Relaxed structures from a DFT study of a vacancy on P's site in AlP (F-43m)

They can include metastable forms, forms that only their symmetry keeps from distorting, and reference structures, such as a clean host or a free molecule. Many lattices were held, and may come from another functional.

A supercell with the defect (32 Al and 31 P atoms, charge +3), relaxed in r2SCAN:
63
Lattice="0 10.945 0 -10.945 0 0 0 0 10.945" pbc="T T T"
Al -5.433 0.002 0.003
Al -2.774 2.732 0.003
Al -10.941 5.51 0.003
Al -8.211 8.169 0.003
P -1.388 4.122 1.331
P -6.821 9.555 1.331
P -4.104 1.366 1.369
P -6.821 4.122 1.406
P -9.577 6.838 1.368
P -4.104 6.838 1.368
P -1.388 9.555 1.406
Al -2.774 0.002 2.732
Al -5.433 2.731 2.732
Al -8.212 5.51 2.732
Al -2.757 5.493 2.749
Al -10.94 8.169 2.732
Al -5.45 8.186 2.749
Al -0.318 3.055 3.055
Al -7.888 10.624 3.055
P -1.388 1.328 4.125
P -6.821 1.404 4.125
P -9.539 4.122 4.125
P -4.104 4.105 4.107
P -6.838 6.839 4.107
P -1.371 6.838 4.107
P -9.615 9.555 4.125
P -4.105 9.572 4.107
Al -10.941 0.002 5.51
Al -8.211 2.731 5.51
Al -2.757 2.748 5.493
Al -5.466 5.477 5.477
Al -0.012 5.493 5.494
Al -8.195 8.186 5.494
Al -2.741 8.202 5.477
Al -5.45 10.931 5.494
P -9.577 1.366 6.841
P -4.104 1.366 6.841
P -6.838 4.105 6.842
P -1.371 4.105 6.84
P -9.577 6.838 6.841
P -4.105 6.838 6.841
P -6.838 9.572 6.84
P -1.371 9.572 6.842
Al -8.211 0.002 8.17
Al -10.941 2.732 8.17
Al -5.45 2.748 8.186
Al -8.195 5.493 8.186
Al -2.741 5.477 8.203
Al -5.466 8.202 8.202
Al -0.012 8.186 8.187
Al -2.757 10.931 8.187
P -6.821 1.328 9.557
P -1.388 1.404 9.558
P -9.615 4.122 9.557
P -4.105 4.105 9.575
P -6.838 6.838 9.575
P -1.371 6.839 9.575
P -9.539 9.555 9.557
P -4.104 9.572 9.575
Al -7.888 3.055 10.625
Al -0.319 10.624 10.625
Al -5.45 5.493 10.931
Al -2.757 8.186 10.931

A supercell with the defect (108 Al and 107 P atoms, charge +3), relaxed in r2SCAN:
215
Lattice="0 16.4175 0 -16.4175 0 0 0 0 16.4175" pbc="T T T"
Al -10.886 0.008 0.007
Al -2.794 2.728 0.008
Al -16.409 5.531 0.007
Al -13.689 13.623 0.008
P -1.392 4.128 1.331
P -12.288 15.025 1.331
P -9.546 1.368 1.368
P -4.135 1.367 1.368
P -12.288 4.128 1.405
P -6.84 4.11 1.368
P -15.049 6.871 1.368
P -9.564 6.853 1.378
P -4.117 6.853 1.358
P -12.307 9.577 1.368
P -6.841 9.576 1.368
P -1.375 9.576 1.368
P -15.05 12.282 1.368
P -9.564 12.3 1.358
P -4.117 12.3 1.379
P -6.841 15.042 1.368
P -1.393 15.024 1.407
Al -2.795 0.007 2.729
Al -10.886 2.728 2.728
Al -5.491 2.745 2.746
Al -13.689 5.531 2.728
Al -8.2 5.478 2.74
Al -2.777 5.513 2.747
Al -10.939 8.217 2.74
Al -5.479 8.215 2.742
Al -0.009 8.227 2.746
Al -13.672 10.926 2.746
Al -8.202 10.937 2.742
Al -2.742 10.936 2.741
Al -16.41 13.622 2.729
Al -10.904 13.64 2.747
Al -5.481 13.674 2.741
Al -8.19 16.408 2.746
Al -0.338 3.073 3.074
Al -13.344 16.079 3.074
P -1.393 1.329 4.129
P -12.288 1.405 4.129
P -6.841 1.367 4.111
P -15.012 4.128 4.129
P -9.573 4.108 4.108
P -4.106 4.104 4.105
P -12.309 6.844 4.108
P -6.84 6.842 4.108
P -1.368 6.841 4.105
P -15.05 9.576 4.111
P -9.575 9.577 4.108
P -4.107 9.575 4.108
P -12.313 12.311 4.105
P -6.842 12.31 4.108
P -1.373 12.308 4.109
P -15.088 15.024 4.129
P -9.576 15.048 4.105
P -4.109 15.044 4.109
Al -16.41 0.007 5.531
Al -13.689 2.728 5.531
Al -8.2 2.741 5.478
Al -2.777 2.746 5.513
Al -10.94 5.477 5.477
Al -5.477 5.48 5.481
Al -0.011 5.513 5.513
Al -13.676 8.217 5.478
Al -8.207 8.21 5.478
Al -2.744 8.212 5.481
Al -10.937 10.94 5.481
Al -5.474 10.943 5.478
Al -0.005 10.936 5.479
Al -13.671 13.64 5.513
Al -8.205 13.673 5.481
Al -2.741 13.676 5.478
Al -10.904 16.406 5.513
Al -5.481 16.412 5.479
P -12.309 4.108 6.844
P -6.84 4.107 6.842
P -1.369 4.104 6.842
P -9.577 6.84 6.841
P -4.106 6.841 6.842
P -12.31 9.577 6.842
P -6.841 9.576 6.842
P -1.372 9.575 6.843
P -9.576 12.311 6.842
P -4.105 12.312 6.841
P -12.313 15.048 6.842
P -6.842 15.045 6.843
P -1.373 15.044 6.845
P -15.05 1.367 6.871
P -9.564 1.378 6.853
P -4.117 1.356 6.854
P -15.039 6.853 6.853
P -15.06 12.3 6.854
Al -10.939 2.741 8.217
Al -5.479 2.742 8.216
Al -0.009 2.745 8.227
Al -13.676 5.478 8.217
Al -8.207 5.478 8.21
Al -2.744 5.48 8.213
Al -10.939 8.21 8.21
Al -5.475 8.211 8.211
Al -0.006 8.215 8.216
Al -13.675 10.938 8.216
Al -8.206 10.942 8.211
Al -2.742 10.943 8.211
Al -10.937 13.673 8.213
Al -5.474 13.675 8.211
Al -0.005 13.674 8.217
Al -13.672 16.408 8.227
Al -8.202 16.411 8.216
Al -2.742 16.412 8.217
P -12.306 1.368 9.577
P -6.841 1.368 9.577
P -1.375 1.367 9.577
P -15.049 4.11 9.577
P -9.575 4.107 9.578
P -4.106 4.107 9.576
P -12.31 6.842 9.578
P -6.84 6.841 9.577
P -1.371 6.842 9.576
P -15.049 9.576 9.577
P -9.575 9.576 9.577
P -4.106 9.576 9.577
P -12.31 12.311 9.576
P -6.841 12.311 9.577
P -1.372 12.31 9.578
P -15.05 15.042 9.577
P -9.575 15.046 9.576
P -4.107 15.045 9.578
Al -13.671 2.746 10.926
Al -8.201 2.742 10.938
Al -2.742 2.741 10.937
Al -10.936 5.481 10.94
Al -5.474 5.478 10.943
Al -0.004 5.478 10.937
Al -13.674 8.216 10.938
Al -8.206 8.211 10.942
Al -2.741 8.21 10.943
Al -10.939 10.943 10.943
Al -5.475 10.942 10.942
Al -0.006 10.937 10.938
Al -13.676 13.675 10.937
Al -8.207 13.676 10.943
Al -2.744 13.673 10.941
Al -10.939 16.413 10.937
Al -5.479 16.411 10.938
Al -0.009 16.408 10.926
P -15.049 1.368 12.282
P -9.564 1.358 12.3
P -4.117 1.378 12.301
P -12.312 4.105 12.311
P -6.841 4.107 12.311
P -1.372 4.108 12.309
P -9.575 6.842 12.311
P -4.104 6.84 12.313
P -15.059 6.853 12.3
P -12.31 9.576 12.311
P -6.841 9.576 12.312
P -1.371 9.577 12.311
P -15.039 12.3 12.301
P -9.577 12.313 12.313
P -4.106 12.311 12.312
P -12.309 15.045 12.309
P -6.84 15.046 12.312
P -1.368 15.048 12.312
Al -13.689 0.008 13.623
Al -16.409 2.728 13.623
Al -10.904 2.747 13.64
Al -13.67 5.513 13.64
Al -0.011 13.64 13.641
Al -2.777 16.406 13.641
Al -5.48 2.741 13.675
Al -8.204 5.481 13.672
Al -2.74 5.477 13.677
Al -10.936 8.213 13.672
Al -5.474 8.21 13.675
Al -0.004 8.217 13.675
Al -13.676 10.937 13.675
Al -8.207 10.943 13.675
Al -2.744 10.94 13.673
Al -10.94 13.677 13.677
Al -5.477 13.673 13.673
Al -8.2 16.413 13.675
P -12.289 1.331 15.025
P -6.84 1.368 15.043
P -1.392 1.405 15.025
P -15.086 4.128 15.025
P -9.575 4.105 15.049
P -4.108 4.108 15.045
P -12.312 6.842 15.049
P -6.841 6.842 15.046
P -1.372 6.844 15.045
P -15.049 9.577 15.043
P -9.575 9.576 15.046
P -4.106 9.577 15.046
P -12.309 12.309 15.046
P -6.84 12.311 15.046
P -1.369 12.311 15.049
P -15.012 15.025 15.025
P -9.573 15.045 15.045
P -4.106 15.048 15.049
Al -13.343 3.074 16.079
Al -0.338 16.079 16.08
Al -8.189 2.746 16.408
Al -10.904 5.513 16.406
Al -5.48 5.478 16.413
Al -13.671 8.228 16.408
Al -8.201 8.216 16.411
Al -2.742 8.217 16.413
Al -10.939 10.937 16.413
Al -5.479 10.938 16.411
Al -0.009 10.926 16.408
Al -2.777 13.64 16.407
Al -8.2 13.675 16.413
Al -5.491 16.408 16.408

A supercell with the defect (32 Al and 31 P atoms, charge +3), relaxed in HSE06 with r2SCAN's correction to the forces for the k-mesh:
63
Lattice="0 10.9393 0 -10.9393 0 0 0 0 10.9393" pbc="T T T"
Al -5.429 0.002 0.003
Al -2.773 2.73 0.003
Al -10.935 5.508 0.003
Al -8.207 8.164 0.003
P -1.389 4.122 1.329
P -6.815 9.548 1.329
P -4.102 1.365 1.368
P -6.815 4.122 1.407
P -9.572 6.835 1.368
P -4.102 6.835 1.368
P -1.39 9.548 1.406
Al -2.773 0.003 2.731
Al -5.429 2.73 2.731
Al -8.207 5.508 2.731
Al -2.756 5.491 2.746
Al -10.935 8.164 2.731
Al -5.446 8.181 2.746
Al -0.328 3.063 3.063
Al -7.874 10.609 3.063
P -1.389 1.327 4.125
P -6.815 1.404 4.125
P -9.533 4.122 4.125
P -4.101 4.103 4.105
P -6.835 6.836 4.105
P -1.37 6.834 4.105
P -9.61 9.548 4.125
P -4.103 9.567 4.105
Al -10.935 0.002 5.508
Al -8.207 2.73 5.508
Al -2.756 2.746 5.491
Al -5.463 5.474 5.475
Al -0.011 5.491 5.491
Al -8.192 8.181 5.492
Al -2.74 8.198 5.475
Al -5.446 10.926 5.491
P -9.572 1.365 6.838
P -4.102 1.365 6.837
P -6.835 4.102 6.839
P -1.37 4.103 6.836
P -9.572 6.835 6.837
P -4.102 6.835 6.837
P -6.835 9.567 6.836
P -1.37 9.567 6.838
Al -8.207 0.002 8.165
Al -10.935 2.73 8.165
Al -5.447 2.746 8.181
Al -8.192 5.491 8.181
Al -2.74 5.474 8.198
Al -5.463 8.198 8.198
Al -0.011 8.181 8.181
Al -2.756 10.926 8.181
P -6.815 1.327 9.55
P -1.389 1.404 9.551
P -9.611 4.122 9.55
P -4.104 4.102 9.57
P -6.835 6.834 9.57
P -1.37 6.836 9.57
P -9.533 9.548 9.551
P -4.101 9.567 9.57
Al -7.874 3.063 10.61
Al -0.328 10.609 10.61
Al -5.447 5.491 10.927
Al -2.757 8.181 10.927

A supercell with the defect (32 Al and 31 P atoms, charge +3), relaxed in PBEsol with r2SCAN's correction to the forces for the k-mesh:
63
Lattice="0 10.9427 0 -10.9427 0 0 0 0 10.9427" pbc="T T T"
Al -5.428 0.002 0.002
Al -2.776 2.732 0.002
Al -10.939 5.512 0.002
Al -8.208 8.165 0.002
P -1.39 4.125 1.325
P -6.815 9.55 1.325
P -4.103 1.366 1.368
P -6.815 4.125 1.412
P -9.575 6.838 1.368
P -4.104 6.837 1.368
P -1.392 9.548 1.413
Al -2.777 0.001 2.733
Al -5.428 2.732 2.732
Al -8.209 5.512 2.732
Al -2.755 5.49 2.746
Al -10.94 8.163 2.733
Al -5.45 8.185 2.747
Al -0.327 3.061 3.063
Al -7.879 10.613 3.064
P -1.392 1.321 4.128
P -6.815 1.409 4.127
P -9.531 4.125 4.127
P -4.101 4.105 4.107
P -6.836 6.839 4.107
P -1.372 6.834 4.108
P -9.62 9.548 4.128
P -4.107 9.569 4.108
Al -10.94 0.001 5.513
Al -8.209 2.732 5.512
Al -2.755 2.746 5.491
Al -5.465 5.476 5.476
Al -0.011 5.49 5.491
Al -8.195 8.185 5.491
Al -2.741 8.2 5.477
Al -5.45 10.93 5.491
P -9.575 1.366 6.839
P -4.104 1.366 6.84
P -6.836 4.105 6.842
P -1.371 4.105 6.837
P -9.575 6.837 6.84
P -4.104 6.837 6.84
P -6.836 9.569 6.837
P -1.372 9.569 6.843
Al -8.209 0.002 8.165
Al -10.938 2.732 8.164
Al -5.45 2.747 8.186
Al -8.194 5.491 8.186
Al -2.74 5.476 8.2
Al -5.465 8.2 8.2
Al -0.011 8.186 8.186
Al -2.755 10.93 8.186
P -6.815 1.323 9.552
P -1.39 1.409 9.552
P -9.618 4.125 9.551
P -4.106 4.105 9.572
P -6.836 6.835 9.572
P -1.371 6.839 9.572
P -9.531 9.55 9.552
P -4.101 9.569 9.572
Al -7.877 3.064 10.613
Al -0.327 10.613 10.616
Al -5.45 5.491 10.93
Al -2.755 8.185 10.93
